Zr8TaW (P-1)

This crystal was derived from Ti4Mo (I4/m) by replacing Mo by W, then replacing Ti by Zr, then replacing 50% of the W by Ta in an ordered pattern.

Method
Structure relaxed by PBEsol in a DFT program. Relaxed separately: the hybrid HSE06 and the machine-learned potential PET-OMat-S.

Computing times, on virtual CPUs of a shared AMD EPYC server
Method | k-points | One run
PBEsol | 6×6×5 | 82 s on 1 CPU
r2SCAN | 6×6×5 | 1.7 min on 1 CPU
HSE06 | 6×6×5 | 96 s on 8 CPUs
PET-OMat-S | n/a | under 1 s on 1 CPU
One run is the wall time to compute the 10-atom cell from scratch, at fixed geometry with those k-points, plus any analysis of its bands, orbitals and charges, which differs between methods.

HSE06 tends to make a metal's bands too wide and its moments too large, so a GGA is often nearer to measurement. The density of states is a broadened average over interpolated bands, and can be 20% or more from the value at the Fermi level itself.

Structure
The crystal is triclinic (P-1). Its primitive cell in extended XYZ format, in Å:
10
Lattice="3.8822 -3.8757 1.7536 3.8807 3.8805 -1.7396 0.0124 -0.0151 6.9523" pbc="T T T"
Zr 3.144 1.676 0.059
Zr 3.197 1.73 3.41
Zr 4.579 -1.74 3.557
Zr 4.631 -1.686 6.907
Zr 5.601 0.671 1.812
Zr 5.589 0.744 5.16
Zr 2.186 -0.754 1.806
Zr 2.174 -0.682 5.154
Ta 0 0 0
W 0.006 -0.008 3.476

Properties
Formation energy (eV/atom): PBEsol gives 0.066, HSE06 gives 0.128, PET-OMat-S gives 0.083
Volume per atom (Å³): PBEsol gives 20.91, HSE06 gives 22.00, PET-OMat-S gives 21.88
Bulk modulus (GPa): PBEsol gives 104, HSE06 gives 100, PET-OMat-S gives 87
Density of states within 0.4 eV of E_F (states/eV per atom): PBEsol gives 1.38, HSE06 gives 0.97

It has no band gap in PBEsol, and the states at the Fermi level are mainly Zr d. It has none in HSE06 either. The force field EAM has no result, as it relaxes the crystal to another structure.

Stability
At 0 K, PBEsol finds no imaginary vibration at the zone centre, though r2SCAN in a DFT program finds a vibration that is very soft or unstable. In PBEsol it is unstable against its elements.